Relaxed structures: MgW4Ir5

Films of MgW4Ir5 with (110) faces were cut to different thicknesses. Each has the bulk's composition, and bare surfaces. The in-plane lattice was held at the bulk's, and all atoms relaxed.

The (110) surface of MgW4Ir5 (P4/mmm), 3.9 Å film, relaxed in r2SCAN:
20
Lattice="19.1627 0 0 0 3.9442 0 0 0 14.9657" pbc="T T F"
Mg 0 1.972 6.36
Ir 2.077 0 6.491
Ir 17.086 0 6.491
Ir 5.667 0 6.59
Ir 9.581 0 6.606
Ir 13.496 0 6.59
W 3.76 1.972 6.592
W 15.403 1.972 6.592
W 7.631 1.972 6.667
W 11.532 1.972 6.667
W 7.631 0 8.299
W 11.532 0 8.299
W 3.76 0 8.374
W 15.403 0 8.374
Ir 5.667 1.972 8.376
Ir 9.581 1.972 8.36
Ir 13.496 1.972 8.376
Ir 2.077 1.972 8.475
Ir 17.086 1.972 8.475
Mg 0 0 8.606

The (110) surface of MgW4Ir5 (P4/mmm), 3.9 Å film, relaxed in PBEsol:
20
Lattice="19.1518 0 0 0 3.9267 0 0 0 14.9657" pbc="T T F"
Mg 0 1.963 6.345
Ir 2.072 0 6.504
Ir 17.079 0 6.504
Ir 5.679 0 6.599
Ir 9.576 0 6.614
Ir 13.473 0 6.599
W 3.767 1.963 6.594
W 15.385 1.963 6.594
W 7.63 1.963 6.66
W 11.522 1.963 6.66
W 7.63 0 8.305
W 11.522 0 8.305
W 3.767 0 8.372
W 15.385 0 8.372
Ir 5.679 1.963 8.367
Ir 9.576 1.963 8.352
Ir 13.473 1.963 8.367
Ir 2.072 1.963 8.462
Ir 17.079 1.963 8.462
Mg 0 0 8.621

The (110) surface of MgW4Ir5 (P4/mmm), 5.9 Å film, relaxed in r2SCAN:
30
Lattice="19.1627 0 0 0 3.9442 0 0 0 16.9314" pbc="T T F"
Mg 0 1.972 6.138
Ir 2.162 0 6.461
Ir 17.001 0 6.461
Ir 5.8 0 6.601
Ir 9.581 0 6.602
Ir 13.363 0 6.601
W 3.74 1.972 6.558
W 7.65 1.972 6.553
W 11.513 1.972 6.553
W 15.423 1.972 6.558
Mg 0 0 8.466
W 3.856 0 8.466
W 7.664 0 8.466
W 11.498 0 8.466
W 15.307 0 8.466
Ir 2.01 1.972 8.466
Ir 5.765 1.972 8.466
Ir 9.581 1.972 8.466
Ir 13.398 1.972 8.466
Ir 17.153 1.972 8.466
Ir 5.8 0 10.331
Ir 9.581 0 10.33
Ir 13.363 0 10.331
W 3.74 1.972 10.373
W 7.65 1.972 10.378
W 11.513 1.972 10.378
W 15.423 1.972 10.373
Ir 2.162 0 10.47
Ir 17.001 0 10.47
Mg 0 1.972 10.793

The (110) surface of MgW4Ir5 (P4/mmm), 5.9 Å film, relaxed in PBEsol:
30
Lattice="19.1518 0 0 0 3.9267 0 0 0 16.9314" pbc="T T F"
Mg 0 1.963 6.149
Ir 2.162 0 6.485
Ir 16.99 0 6.485
Ir 5.803 0 6.607
Ir 9.576 0 6.609
Ir 13.349 0 6.607
W 3.769 1.963 6.564
W 7.653 1.963 6.555
W 11.499 1.963 6.555
W 15.382 1.963 6.564
Mg 0 0 8.466
W 3.868 0 8.466
W 7.667 0 8.466
W 11.485 0 8.466
W 15.284 0 8.466
Ir 2.032 1.963 8.466
Ir 5.772 1.963 8.466
Ir 9.576 1.963 8.466
Ir 13.379 1.963 8.466
Ir 17.12 1.963 8.466
Ir 5.803 0 10.324
Ir 9.576 0 10.323
Ir 13.349 0 10.324
Ir 2.162 0 10.447
Ir 16.99 0 10.447
W 3.769 1.963 10.367
W 7.653 1.963 10.376
W 11.499 1.963 10.376
W 15.382 1.963 10.367
Mg 0 1.963 10.783

The (110) surface of MgW4Ir5 (P4/mmm), 7.9 Å film, relaxed in r2SCAN:
40
Lattice="19.1627 0 0 0 3.9442 0 0 0 18.8971" pbc="T T F"
Mg 0 1.972 6.029
Ir 2.086 0 6.415
Ir 17.076 0 6.415
Ir 5.668 0 6.607
Ir 9.581 0 6.63
Ir 13.495 0 6.607
W 3.693 1.972 6.637
W 7.65 1.972 6.636
W 11.513 1.972 6.636
W 15.47 1.972 6.637
Mg 0 0 8.274
W 7.619 0 8.39
W 11.544 0 8.39
W 3.731 0 8.475
W 15.432 0 8.475
Ir 1.867 1.972 8.451
Ir 5.69 1.972 8.482
Ir 9.581 1.972 8.484
Ir 13.472 1.972 8.482
Ir 17.296 1.972 8.451
Ir 1.867 0 10.446
Ir 5.69 0 10.416
Ir 9.581 0 10.413
Ir 13.472 0 10.416
Ir 17.296 0 10.446
W 3.731 1.972 10.422
W 15.432 1.972 10.422
W 7.619 1.972 10.508
W 11.544 1.972 10.508
Mg 0 1.972 10.623
W 3.693 0 12.26
W 7.65 0 12.261
W 11.513 0 12.261
W 15.47 0 12.26
Ir 5.668 1.972 12.29
Ir 9.581 1.972 12.267
Ir 13.495 1.972 12.29
Ir 2.086 1.972 12.482
Ir 17.076 1.972 12.482
Mg 0 0 12.868

The (110) surface of MgW4Ir5 (P4/mmm), 7.9 Å film, relaxed in PBEsol:
40
Lattice="19.1518 0 0 0 3.9267 0 0 0 18.8971" pbc="T T F"
Mg 0 1.963 6.042
Ir 2.098 0 6.438
Ir 17.054 0 6.438
Ir 5.684 0 6.617
Ir 9.576 0 6.64
Ir 13.468 0 6.617
W 3.716 1.963 6.637
W 7.645 1.963 6.64
W 11.507 1.963 6.64
W 15.436 1.963 6.637
Mg 0 0 8.287
W 7.624 0 8.401
W 11.527 0 8.401
W 3.75 0 8.477
W 15.402 0 8.477
Ir 1.897 1.963 8.457
Ir 5.7 1.963 8.485
Ir 9.576 1.963 8.486
Ir 13.452 1.963 8.485
Ir 17.255 1.963 8.457
Ir 1.897 0 10.44
Ir 5.7 0 10.412
Ir 9.576 0 10.411
Ir 13.452 0 10.412
Ir 17.255 0 10.44
W 3.75 1.963 10.42
W 15.402 1.963 10.42
W 7.624 1.963 10.496
W 11.527 1.963 10.496
Mg 0 1.963 10.61
W 3.716 0 12.26
W 7.645 0 12.257
W 11.507 0 12.257
W 15.436 0 12.26
Ir 5.684 1.963 12.28
Ir 9.576 1.963 12.257
Ir 13.468 1.963 12.28
Ir 2.098 1.963 12.459
Ir 17.054 1.963 12.459
Mg 0 0 12.855
